Crystal record: V10AgAu (C2/m)

V10AgAu was modelled from Ta5Au (Cmmm) by replacing 50% of the Au by Ag in an ordered pattern, then replacing Ta by V.

The geometry is from PBEsol (420 eV cutoff) under symmetry constraints. Values from the hybrid HSE06, the machine-learned potential MACE-MPA-0 and r2SCAN follow a separate relaxation.

Computing times, on virtual CPUs of a shared AMD EPYC server
Method | k-points | One run
PBEsol | 6×6×5 | 54 s on 1 CPU
r2SCAN | 6×6×5 | 72 s on 1 CPU
HSE06 | 6×6×5 | 74 s on 6 CPUs
MACE-MPA-0 | n/a | under 1 s on 1 CPU
One run is the wall time to compute the 12-atom cell from scratch, at fixed geometry with those k-points, plus any analysis of its bands, orbitals and charges, which differs between methods.

HSE06 tends to make a metal's bands too wide and its moments too large, so a GGA is often nearer to measurement. The density of states is a broadened average over interpolated bands, and can be 20% or more from the value at the Fermi level itself.

data_V10AgAu
_symmetry_space_group_name_H-M 'C2/m'
_symmetry_Int_Tables_number 12
_cell_length_a 6.133
_cell_length_b 8.678
_cell_length_c 6.314
_cell_angle_alpha 90
_cell_angle_beta 103.97
_cell_angle_gamma 90
loop_
_atom_site_label
_atom_site_fract_x
_atom_site_fract_y
_atom_site_fract_z
V1 0.25 0.25 0
V2 0.084 0.2503 0.3352
V3 0.1622 0 0.6497
V4 0.3372 0 0.3502
Ag1 0 0 0
Au1 0 0.5 0

Property | PBEsol | HSE06 | MACE-MPA-0 | r2SCAN
Formation energy (eV/atom) | 0.072 | 0.087 | 0.093 | 0.079
Volume per atom (Å³) | 13.59 | 13.73 | 14.11 | 13.89
Bulk modulus (GPa) | 196 | n/a | 154 | 191
Density of states within 0.4 eV of E_F (states/eV per atom) | 1.20 | 0.80 | n/a | 1.14
Shear modulus (GPa) | 66 | n/a | 53 | 66
Debye temperature from elasticity (K) | 394 | n/a | 356 | 397
Highest phonon at Γ (cm⁻¹) | 326 | n/a | 247 | 331

It has no band gap in PBEsol, and the states at the Fermi level are mainly V d. It has none in HSE06 either.

At 0 K, PBEsol finds no imaginary vibration at the zone centre. In PBEsol it is unstable against its elements.